Relaxed structures: Hf4C3N

In Hf4C3N, every Hf atom was replaced by Ti or Zr. Each began in the structure of Hf4C3N, and the atoms and the lattice relaxed within its symmetry.

Ti4C3N (R-3m), held on the lattice of Hf4C3N, relaxed in PBEsol (VASP):
{"group": "R-3m", "cell": {"a": 3.242, "c": 31.684}, "sites": [["C", "3b", 0, 0, 0.5], ["C", "6c", 0, 0, 0.2515], ["N", "3a", 0, 0, 0], ["Ti", "6c", 0, 0, 0.1258], ["Ti", "6c", 0, 0, 0.3766]]}
